Relaxed structures: Ga5Al3Te3Se5

In Ga5Al3Te3Se5, one Ga atom in 15 (site 4 of 5) was replaced by Si, Fe or In. All runs used one cell of 48 atoms, in which the atoms and the lattice relaxed.

Ga5Al3Te3Se5 (P3m1), relaxed in r2SCAN+D4:
{"group": "P3m1", "cell": {"a": 3.879, "c": 33.273}, "sites": [["Al", "1a", 0, 0, 0.538], ["Al", "1c", "2/3", "1/3", 0.7173], ["Al", "1c", "2/3", "1/3", 0.7945], ["Ga", "1a", 0, 0, 0.0338], ["Ga", "1a", 0, 0, 0.4633], ["Ga", "1a", 0, 0, 0.9606], ["Ga", "1b", "1/3", "2/3", 0.212], ["Ga", "1b", "1/3", "2/3", 0.2846], ["Se", "1a", 0, 0, 0.6848], ["Se", "1a", 0, 0, 0.8267], ["Se", "1b", "1/3", "2/3", 0.4298], ["Se", "1c", "2/3", "1/3", 0.0668], ["Se", "1c", "2/3", "1/3", 0.9275], ["Te", "1a", 0, 0, 0.1717], ["Te", "1a", 0, 0, 0.3249], ["Te", "1b", "1/3", "2/3", 0.5786]]}

Ga5Al3Te3Se5 (P3m1), relaxed in HSE06+D3(BJ):
{"group": "P3m1", "cell": {"a": 3.837, "c": 32.172}, "sites": [["Al", "1a", 0, 0, 0.4609], ["Al", "1c", "2/3", "1/3", 0.2052], ["Al", "1c", "2/3", "1/3", 0.2844], ["Ga", "1a", 0, 0, 0.0401], ["Ga", "1a", 0, 0, 0.5378], ["Ga", "1a", 0, 0, 0.9645], ["Ga", "1b", "1/3", "2/3", 0.7141], ["Ga", "1b", "1/3", "2/3", 0.789], ["Se", "1a", 0, 0, 0.1717], ["Se", "1a", 0, 0, 0.3183], ["Se", "1b", "1/3", "2/3", 0.5725], ["Se", "1c", "2/3", "1/3", 0.0745], ["Se", "1c", "2/3", "1/3", 0.9302], ["Te", "1a", 0, 0, 0.6722], ["Te", "1a", 0, 0, 0.8309], ["Te", "1b", "1/3", "2/3", 0.4188]]}

Si substituting for Ga (site 4 of 5) in Ga5Al3Te3Se5 (P3m1), 1 in 15, relaxed in r2SCAN+D3(BJ):
{"group": "P31m", "cell": {"a": 6.722, "c": 32.934}, "sites": [["Al", "1a", 0, 0, 0.4615], ["Al", "2b", "1/3", "2/3", 0.4615], ["Al", "3c", 0, 0.3343, 0.2047], ["Al", "3c", 0, 0.3343, 0.2825], ["Ga", "1a", 0, 0, 0.5369], ["Ga", "1a", 0, 0, 0.9667], ["Ga", "2b", "1/3", "2/3", 0.0393], ["Ga", "2b", "1/3", "2/3", 0.5369], ["Ga", "2b", "1/3", "2/3", 0.9654], ["Ga", "3c", 0, 0.6662, 0.7157], ["Ga", "3c", 0, 0.6663, 0.789], ["Se", "1a", 0, 0, 0.1725], ["Se", "1a", 0, 0, 0.3148], ["Se", "2b", "1/3", "2/3", 0.1716], ["Se", "2b", "1/3", "2/3", 0.3154], ["Se", "3c", 0, 0.3142, 0.0725], ["Se", "3c", 0, 0.3294, 0.9334], ["Se", "3c", 0, 0.6667, 0.5707], ["Si", "1a", 0, 0, 0.0407], ["Te", "1a", 0, 0, 0.6752], ["Te", "1a", 0, 0, 0.8297], ["Te", "2b", "1/3", "2/3", 0.675], ["Te", "2b", "1/3", "2/3", 0.8299], ["Te", "3c", 0, 0.6667, 0.4206]]}

Si substituting for Ga (site 4 of 5) in Ga5Al3Te3Se5 (P3m1), 1 in 15, relaxed in rVV10:
{"group": "P31m", "cell": {"a": 6.869, "c": 32.799}, "sites": [["Al", "1a", 0, 0, 0.4604], ["Al", "2b", "1/3", "2/3", 0.4604], ["Al", "3c", 0, 0.3343, 0.2051], ["Al", "3c", 0, 0.3343, 0.2836], ["Ga", "1a", 0, 0, 0.5371], ["Ga", "1a", 0, 0, 0.9661], ["Ga", "2b", "1/3", "2/3", 0.04], ["Ga", "2b", "1/3", "2/3", 0.5371], ["Ga", "2b", "1/3", "2/3", 0.9639], ["Ga", "3c", 0, 0.6662, 0.7144], ["Ga", "3c", 0, 0.6663, 0.7897], ["Se", "1a", 0, 0, 0.1725], ["Se", "1a", 0, 0, 0.3165], ["Se", "2b", "1/3", "2/3", 0.1714], ["Se", "2b", "1/3", "2/3", 0.3171], ["Se", "3c", 0, 0.3109, 0.0746], ["Se", "3c", 0, 0.3275, 0.9311], ["Se", "3c", 0, 0.6666, 0.572], ["Si", "1a", 0, 0, 0.0417], ["Te", "1a", 0, 0, 0.673], ["Te", "1a", 0, 0, 0.8313], ["Te", "2b", "1/3", "2/3", 0.6728], ["Te", "2b", "1/3", "2/3", 0.8316], ["Te", "3c", 0, 0.6667, 0.419]]}

Fe substituting for Ga (site 4 of 5) in Ga5Al3Te3Se5 (P3m1), 1 in 15, spin-polarized, relaxed in r2SCAN+D3(BJ):
{"group": "P31m", "cell": {"a": 6.728, "c": 32.85}, "sites": [["Al", "1a", 0, 0, 0.4617], ["Al", "2b", "1/3", "2/3", 0.4617], ["Al", "3c", 0, 0.3336, 0.2822], ["Al", "3c", 0, 0.3337, 0.2041], ["Fe", "1a", 0, 0, 0.0471], ["Ga", "1a", 0, 0, 0.5373], ["Ga", "1a", 0, 0, 0.9697], ["Ga", "2b", "1/3", "2/3", 0.0382], ["Ga", "2b", "1/3", "2/3", 0.5373], ["Ga", "2b", "1/3", "2/3", 0.964], ["Ga", "3c", 0, 0.6662, 0.7158], ["Ga", "3c", 0, 0.6664, 0.7893], ["Se", "1a", 0, 0, 0.1718], ["Se", "1a", 0, 0, 0.315], ["Se", "2b", "1/3", "2/3", 0.1716], ["Se", "2b", "1/3", "2/3", 0.3151], ["Se", "3c", 0, 0.3306, 0.9323], ["Se", "3c", 0, 0.3402, 0.0717], ["Se", "3c", 0, "2/3", 0.5711], ["Te", "1a", 0, 0, 0.6753], ["Te", "1a", 0, 0, 0.8298], ["Te", "2b", "1/3", "2/3", 0.675], ["Te", "2b", "1/3", "2/3", 0.83], ["Te", "3c", 0, 0.6667, 0.4208]]}

Fe substituting for Ga (site 4 of 5) in Ga5Al3Te3Se5 (P3m1), 1 in 15, spin-polarized, relaxed in rVV10 (doubtful: the run may have ended in a false, metastable or unconverged electronic or spin state):
{"group": "P31m", "cell": {"a": 6.871, "c": 32.649}, "sites": [["Al", "1a", 0, 0, 0.4602], ["Al", "2b", "1/3", "2/3", 0.4602], ["Al", "3c", 0, 0.334, 0.2824], ["Al", "3c", 0, 0.3341, 0.2034], ["Fe", "1a", 0, 0, 0.0491], ["Ga", "1a", 0, 0, 0.5372], ["Ga", "1a", 0, 0, 0.9712], ["Ga", "2b", "1/3", "2/3", 0.0391], ["Ga", "2b", "1/3", "2/3", 0.5372], ["Ga", "2b", "1/3", "2/3", 0.9627], ["Ga", "3c", 0, 0.6663, 0.7155], ["Ga", "3c", 0, 0.6666, 0.791], ["Se", "1a", 0, 0, 0.1708], ["Se", "1a", 0, 0, 0.3158], ["Se", "2b", "1/3", "2/3", 0.1702], ["Se", "2b", "1/3", "2/3", 0.3162], ["Se", "3c", 0, 0.3298, 0.9305], ["Se", "3c", 0, 0.3347, 0.0729], ["Se", "3c", 0, 0.6667, 0.5722], ["Te", "1a", 0, 0, 0.6739], ["Te", "1a", 0, 0, 0.8326], ["Te", "2b", "1/3", "2/3", 0.6737], ["Te", "2b", "1/3", "2/3", 0.8328], ["Te", "3c", 0, 0.6667, 0.4188]]}

Fe substituting for Ga (site 4 of 5) in Ga5Al3Te3Se5 (P3m1), 1 in 15, spin-polarized, relaxed in HSE06+D3(BJ):
{"group": "P31m", "cell": {"a": 6.659, "c": 32.114}, "sites": [["Al", "1a", 0, 0, 0.4606], ["Al", "2b", "1/3", "2/3", 0.4606], ["Al", "3c", 0, 0.3333, 0.2839], ["Al", "3c", 0, 0.3334, 0.2046], ["Fe", "1a", 0, 0, 0.0477], ["Ga", "1a", 0, 0, 0.5376], ["Ga", "1a", 0, 0, 0.9672], ["Ga", "2b", "1/3", "2/3", 0.0388], ["Ga", "2b", "1/3", "2/3", 0.5376], ["Ga", "2b", "1/3", "2/3", 0.9633], ["Ga", "3c", 0, 0.6663, 0.7145], ["Ga", "3c", 0, 0.6664, 0.7895], ["Se", "1a", 0, 0, 0.171], ["Se", "1a", 0, 0, 0.3177], ["Se", "2b", "1/3", "2/3", 0.1711], ["Se", "2b", "1/3", "2/3", 0.3177], ["Se", "3c", 0, 0.3305, 0.9302], ["Se", "3c", 0, 0.3436, 0.0739], ["Se", "3c", 0, 0.6667, 0.5724], ["Te", "1a", 0, 0, 0.6727], ["Te", "1a", 0, 0, 0.8312], ["Te", "2b", "1/3", "2/3", 0.6726], ["Te", "2b", "1/3", "2/3", 0.8315], ["Te", "3c", 0, 0.6667, 0.4186]]}

In substituting for Ga (site 4 of 5) in Ga5Al3Te3Se5 (P3m1), 1 in 15, relaxed in r2SCAN+D3(BJ) (doubtful):
{"group": "P31m", "cell": {"a": 6.733, "c": 33.161}, "sites": [["Al", "1a", 0, 0, 0.4619], ["Al", "2b", "1/3", "2/3", 0.4619], ["Al", "3c", 0, 0.3327, 0.284], ["Al", "3c", 0, 0.3327, 0.2066], ["Ga", "1a", 0, 0, 0.5367], ["Ga", "1a", 0, 0, 0.9619], ["Ga", "2b", "1/3", "2/3", 0.0395], ["Ga", "2b", "1/3", "2/3", 0.5367], ["Ga", "2b", "1/3", "2/3", 0.9657], ["Ga", "3c", 0, 0.6668, 0.7872], ["Ga", "3c", 0, 0.6669, 0.7144], ["In", "1a", 0, 0, 0.0398], ["Se", "1a", 0, 0, 0.174], ["Se", "1a", 0, 0, 0.3167], ["Se", "2b", "1/3", "2/3", 0.1746], ["Se", "2b", "1/3", "2/3", 0.3163], ["Se", "3c", 0, 0.338, 0.9314], ["Se", "3c", 0, 0.3547, 0.0747], ["Se", "3c", 0, "2/3", 0.5702], ["Te", "1a", 0, 0, 0.674], ["Te", "1a", 0, 0, 0.8276], ["Te", "2b", "1/3", "2/3", 0.6742], ["Te", "2b", "1/3", "2/3", 0.8275], ["Te", "3c", 0, 0.6666, 0.4213]]}

In substituting for Ga (site 4 of 5) in Ga5Al3Te3Se5 (P3m1), 1 in 15, relaxed in rVV10:
{"group": "P31m", "cell": {"a": 6.877, "c": 33.001}, "sites": [["Al", "1a", 0, 0, 0.4607], ["Al", "2b", "1/3", "2/3", 0.4607], ["Al", "3c", 0, 0.3328, 0.2847], ["Al", "3c", 0, 0.3328, 0.2065], ["Ga", "1a", 0, 0, 0.5369], ["Ga", "1a", 0, 0, 0.961], ["Ga", "2b", "1/3", "2/3", 0.0404], ["Ga", "2b", "1/3", "2/3", 0.5369], ["Ga", "2b", "1/3", "2/3", 0.9647], ["Ga", "3c", 0, 0.6666, 0.7882], ["Ga", "3c", 0, 0.6668, 0.7135], ["In", "1a", 0, 0, 0.0409], ["Se", "1a", 0, 0, 0.1733], ["Se", "1a", 0, 0, 0.318], ["Se", "2b", "1/3", "2/3", 0.1739], ["Se", "2b", "1/3", "2/3", 0.3177], ["Se", "3c", 0, 0.3379, 0.9293], ["Se", "3c", 0, 0.3546, 0.0766], ["Se", "3c", 0, 0.6667, 0.5715], ["Te", "1a", 0, 0, 0.6722], ["Te", "1a", 0, 0, 0.8296], ["Te", "2b", "1/3", "2/3", 0.6723], ["Te", "2b", "1/3", "2/3", 0.8295], ["Te", "3c", 0, 0.6666, 0.4197]]}

In substituting for Ga (site 4 of 5) in Ga5Al3Te3Se5 (P3m1), 1 in 15, relaxed in r2SCAN+D4:
{"group": "P31m", "cell": {"a": 6.739, "c": 33.334}, "sites": [["Al", "1a", 0, 0, 0.4622], ["Al", "2b", "1/3", "2/3", 0.4622], ["Al", "3c", 0, 0.3328, 0.2837], ["Al", "3c", 0, 0.3328, 0.2066], ["Ga", "1a", 0, 0, 0.5368], ["Ga", "1a", 0, 0, 0.962], ["Ga", "2b", "1/3", "2/3", 0.0393], ["Ga", "2b", "1/3", "2/3", 0.5368], ["Ga", "2b", "1/3", "2/3", 0.9657], ["Ga", "3c", 0, 0.6667, 0.7871], ["Ga", "3c", 0, 0.6669, 0.7146], ["In", "1a", 0, 0, 0.0396], ["Se", "1a", 0, 0, 0.1743], ["Se", "1a", 0, 0, 0.3161], ["Se", "2b", "1/3", "2/3", 0.1748], ["Se", "2b", "1/3", "2/3", 0.3159], ["Se", "3c", 0, 0.338, 0.9317], ["Se", "3c", 0, 0.3547, 0.0742], ["Se", "3c", 0, 0.6667, 0.57], ["Te", "1a", 0, 0, 0.6745], ["Te", "1a", 0, 0, 0.8273], ["Te", "2b", "1/3", "2/3", 0.6746], ["Te", "2b", "1/3", "2/3", 0.8272], ["Te", "3c", 0, 0.6666, 0.4219]]}

In substituting for Ga (site 4 of 5) in Ga5Al3Te3Se5 (P3m1), 1 in 15, relaxed in HSE06+D3(BJ):
{"group": "P31m", "cell": {"a": 6.665, "c": 32.215}, "sites": [["Al", "1a", 0, 0, 0.4608], ["Al", "2b", "1/3", "2/3", 0.4608], ["Al", "3c", 0, 0.3323, 0.2061], ["Al", "3c", 0, 0.3324, 0.2852], ["Ga", "1a", 0, 0, 0.5376], ["Ga", "1a", 0, 0, 0.9605], ["Ga", "2b", "1/3", "2/3", 0.0402], ["Ga", "2b", "1/3", "2/3", 0.5377], ["Ga", "2b", "1/3", "2/3", 0.9643], ["Ga", "3c", 0, 0.6671, 0.7883], ["Ga", "3c", 0, 0.6673, 0.7135], ["In", "1a", 0, 0, 0.0404], ["Se", "1a", 0, 0, 0.1723], ["Se", "1a", 0, 0, 0.3192], ["Se", "2b", "1/3", "2/3", 0.1731], ["Se", "2b", "1/3", "2/3", 0.3186], ["Se", "3c", 0, 0.3381, 0.9289], ["Se", "3c", 0, 0.3537, 0.0766], ["Se", "3c", 0, 0.6667, 0.5722], ["Te", "1a", 0, 0, 0.6716], ["Te", "1a", 0, 0, 0.8302], ["Te", "2b", "1/3", "2/3", 0.6719], ["Te", "2b", "1/3", "2/3", 0.8299], ["Te", "3c", 0, 0.6666, 0.419]]}
